Relaxed structures: CuAuAgSn2

In CuAuAgSn2, every Ag atom was replaced by Ni, In or Bi. Each began in the structure of CuAuAgSn2, and the atoms and the lattice relaxed within its symmetry.

CuAuAgSn2 (P3m1), unstable to distortion according to a learned potential, relaxed in LDA (our DFT code):
{"group": "P3m1", "cell": {"a": 4.498, "c": 5.493}, "sites": [["Ag", "1b", "1/3", "2/3", 0.7877], ["Au", "1a", 0, 0, 0.024], ["Cu", "1a", 0, 0, 0.5084], ["Sn", "1b", "1/3", "2/3", 0.2718], ["Sn", "1c", "2/3", "1/3", 0.6581]]}

CuAuAgSn2 (P3m1), unstable to distortion according to a learned potential, relaxed in HISS (our DFT code):
{"group": "P3m1", "cell": {"a": 4.594, "c": 5.585}, "sites": [["Ag", "1b", "1/3", "2/3", 0.78], ["Au", "1a", 0, 0, 0.0271], ["Cu", "1a", 0, 0, 0.512], ["Sn", "1b", "1/3", "2/3", 0.2669], ["Sn", "1c", "2/3", "1/3", 0.6639]]}

CuAuAgSn2 (P3m1), unstable to distortion according to a learned potential, relaxed in AM05 (SIESTA):
{"group": "P3m1", "cell": {"a": 4.558, "c": 5.542}, "sites": [["Ag", "1b", "1/3", "2/3", 0.785], ["Au", "1a", 0, 0, 0.0179], ["Cu", "1a", 0, 0, 0.5101], ["Sn", "1b", "1/3", "2/3", 0.2717], ["Sn", "1c", "2/3", "1/3", 0.6653]]}

CuAuNiSn2 (P3m1), relaxed in PBEsol (GPAW):
{"group": "P3m1", "cell": {"a": 4.371, "c": 5.247}, "sites": [["Au", "1a", 0, 0, 0.0176], ["Cu", "1a", 0, 0, 0.5138], ["Ni", "1b", "1/3", "2/3", 0.7412], ["Sn", "1b", "1/3", "2/3", 0.2542], ["Sn", "1c", "2/3", "1/3", 0.7232]]}

CuAuNiSn2 (P3m1), relaxed in LDA (our DFT code):
{"group": "P3m1", "cell": {"a": 4.329, "c": 5.183}, "sites": [["Au", "1a", 0, 0, 0.0172], ["Cu", "1a", 0, 0, 0.5139], ["Ni", "1b", "1/3", "2/3", 0.742], ["Sn", "1b", "1/3", "2/3", 0.2545], ["Sn", "1c", "2/3", "1/3", 0.7224]]}

CuAuNiSn2 (P3m1), relaxed in TM (VASP):
{"group": "P3m1", "cell": {"a": 4.36, "c": 5.226}, "sites": [["Au", "1a", 0, 0, 0.0147], ["Cu", "1a", 0, 0, 0.5115], ["Ni", "1b", "1/3", "2/3", 0.7471], ["Sn", "1b", "1/3", "2/3", 0.2575], ["Sn", "1c", "2/3", "1/3", 0.7192]]}

CuAuNiSn2 (P3m1), relaxed in HSE06 (our DFT code):
{"group": "P3m1", "cell": {"a": 4.395, "c": 5.27}, "sites": [["Au", "1a", 0, 0, 0.0162], ["Cu", "1a", 0, 0, 0.5118], ["Ni", "1b", "1/3", "2/3", 0.7402], ["Sn", "1b", "1/3", "2/3", 0.2532], ["Sn", "1c", "2/3", "1/3", 0.7285]]}

CuAuNiSn2 (P3m1), relaxed in HISS (our DFT code):
{"group": "P3m1", "cell": {"a": 4.372, "c": 5.25}, "sites": [["Au", "1a", 0, 0, 0.0155], ["Cu", "1a", 0, 0, 0.5112], ["Ni", "1b", "1/3", "2/3", 0.7398], ["Sn", "1b", "1/3", "2/3", 0.2532], ["Sn", "1c", "2/3", "1/3", 0.7302]]}

CuAuNiSn2 (P3m1), relaxed in AM05 (SIESTA):
{"group": "P3m1", "cell": {"a": 4.366, "c": 5.234}, "sites": [["Au", "1a", 0, 0, 0.0141], ["Cu", "1a", 0, 0, 0.5123], ["Ni", "1b", "1/3", "2/3", 0.7437], ["Sn", "1b", "1/3", "2/3", 0.2562], ["Sn", "1c", "2/3", "1/3", 0.7237]]}

CuAuInSn2 (P3m1), relaxed in LDA (our DFT code):
{"group": "P3m1", "cell": {"a": 3.913, "c": 8.02}, "sites": [["Au", "1a", 0, 0, 0.0742], ["Cu", "1a", 0, 0, 0.4308], ["In", "1b", "1/3", "2/3", 0.8684], ["Sn", "1b", "1/3", "2/3", 0.2785], ["Sn", "1c", "2/3", "1/3", 0.598]]}

CuAuInSn2 (P3m1), relaxed in TM (VASP):
{"group": "P3m1", "cell": {"a": 3.934, "c": 8.105}, "sites": [["Au", "1a", 0, 0, 0.0749], ["Cu", "1a", 0, 0, 0.4303], ["In", "1b", "1/3", "2/3", 0.8668], ["Sn", "1b", "1/3", "2/3", 0.279], ["Sn", "1c", "2/3", "1/3", 0.599]]}

CuAuInSn2 (P3m1), relaxed in HSE06 (our DFT code):
{"group": "P3m1", "cell": {"a": 4.064, "c": 7.974}, "sites": [["Au", "1a", 0, 0, 0.0753], ["Cu", "1a", 0, 0, 0.4309], ["In", "1b", "1/3", "2/3", 0.8659], ["Sn", "1b", "1/3", "2/3", 0.284], ["Sn", "1c", "2/3", "1/3", 0.5939]]}

CuAuInSn2 (P3m1), relaxed in HISS (our DFT code):
{"group": "P3m1", "cell": {"a": 4.048, "c": 7.944}, "sites": [["Au", "1a", 0, 0, 0.0757], ["Cu", "1a", 0, 0, 0.4302], ["In", "1b", "1/3", "2/3", 0.866], ["Sn", "1b", "1/3", "2/3", 0.2842], ["Sn", "1c", "2/3", "1/3", 0.5939]]}

CuAuInSn2 (P3m1), relaxed in AM05 (SIESTA):
{"group": "P3m1", "cell": {"a": 3.957, "c": 8.152}, "sites": [["Au", "1a", 0, 0, 0.0747], ["Cu", "1a", 0, 0, 0.4299], ["In", "1b", "1/3", "2/3", 0.868], ["Sn", "1b", "1/3", "2/3", 0.2798], ["Sn", "1c", "2/3", "1/3", 0.5976]]}

CuAuBiSn2 (P3m1), relaxed in LDA (our DFT code):
{"group": "P3m1", "cell": {"a": 4.049, "c": 7.883}, "sites": [["Au", "1a", 0, 0, 0.0847], ["Bi", "1b", "1/3", "2/3", 0.8686], ["Cu", "1a", 0, 0, 0.428], ["Sn", "1b", "1/3", "2/3", 0.2843], ["Sn", "1c", "2/3", "1/3", 0.5845]]}

CuAuBiSn2 (P3m1), relaxed in HSE06 (our DFT code):
{"group": "P3m1", "cell": {"a": 4.145, "c": 7.944}, "sites": [["Au", "1a", 0, 0, 0.0831], ["Bi", "1b", "1/3", "2/3", 0.8688], ["Cu", "1a", 0, 0, 0.4283], ["Sn", "1b", "1/3", "2/3", 0.2836], ["Sn", "1c", "2/3", "1/3", 0.5863]]}

CuAuBiSn2 (P3m1), relaxed in HISS (our DFT code):
{"group": "P3m1", "cell": {"a": 4.138, "c": 7.898}, "sites": [["Au", "1a", 0, 0, 0.0831], ["Bi", "1b", "1/3", "2/3", 0.8691], ["Cu", "1a", 0, 0, 0.4279], ["Sn", "1b", "1/3", "2/3", 0.2845], ["Sn", "1c", "2/3", "1/3", 0.5854]]}

CuAuBiSn2 (P3m1), relaxed in AM05 (SIESTA):
{"group": "P3m1", "cell": {"a": 4.083, "c": 8.016}, "sites": [["Au", "1a", 0, 0, 0.0861], ["Bi", "1b", "1/3", "2/3", 0.8662], ["Cu", "1a", 0, 0, 0.428], ["Sn", "1b", "1/3", "2/3", 0.2843], ["Sn", "1c", "2/3", "1/3", 0.5855]]}

CuAuNiSn2 (P3m1), held on the lattice of CuAuAgSn2, relaxed in PBEsol (GPAW):
{"group": "P3m1", "cell": {"a": 4.541, "c": 5.575}, "sites": [["Au", "1a", 0, 0, 0.0251], ["Cu", "1a", 0, 0, 0.5247], ["Ni", "1b", "1/3", "2/3", 0.7242], ["Sn", "1b", "1/3", "2/3", 0.2487], ["Sn", "1c", "2/3", "1/3", 0.7273]]}

CuAuNiSn2 (P3m1), held on the lattice of CuAuAgSn2, relaxed in LDA (our DFT code):
{"group": "P3m1", "cell": {"a": 4.498, "c": 5.495}, "sites": [["Au", "1a", 0, 0, 0.0249], ["Cu", "1a", 0, 0, 0.5258], ["Ni", "1b", "1/3", "2/3", 0.7243], ["Sn", "1b", "1/3", "2/3", 0.2481], ["Sn", "1c", "2/3", "1/3", 0.7268]]}

CuAuNiSn2 (P3m1), held on the lattice of CuAuAgSn2, relaxed in TM (VASP):
{"group": "P3m1", "cell": {"a": 4.522, "c": 5.562}, "sites": [["Au", "1a", 0, 0, 0.0185], ["Cu", "1a", 0, 0, 0.5189], ["Ni", "1b", "1/3", "2/3", 0.7324], ["Sn", "1b", "1/3", "2/3", 0.2543], ["Sn", "1c", "2/3", "1/3", 0.7259]]}

CuAuNiSn2 (P3m1), held on the lattice of CuAuAgSn2, relaxed in HSE06 (our DFT code):
{"group": "P3m1", "cell": {"a": 4.613, "c": 5.589}, "sites": [["Au", "1a", 0, 0, 0.0245], ["Cu", "1a", 0, 0, 0.5223], ["Ni", "1b", "1/3", "2/3", 0.7245], ["Sn", "1b", "1/3", "2/3", 0.2465], ["Sn", "1c", "2/3", "1/3", 0.7322]]}

CuAuNiSn2 (P3m1), held on the lattice of CuAuAgSn2, relaxed in HISS (our DFT code):
{"group": "P3m1", "cell": {"a": 4.596, "c": 5.583}, "sites": [["Au", "1a", 0, 0, 0.0227], ["Cu", "1a", 0, 0, 0.5205], ["Ni", "1b", "1/3", "2/3", 0.7244], ["Sn", "1b", "1/3", "2/3", 0.2469], ["Sn", "1c", "2/3", "1/3", 0.7356]]}

CuAuNiSn2 (P3m1), held on the lattice of CuAuAgSn2, relaxed in AM05 (SIESTA):
{"group": "P3m1", "cell": {"a": 4.558, "c": 5.542}, "sites": [["Au", "1a", 0, 0, 0.0166], ["Cu", "1a", 0, 0, 0.5205], ["Ni", "1b", "1/3", "2/3", 0.7327], ["Sn", "1b", "1/3", "2/3", 0.2532], ["Sn", "1c", "2/3", "1/3", 0.727]]}
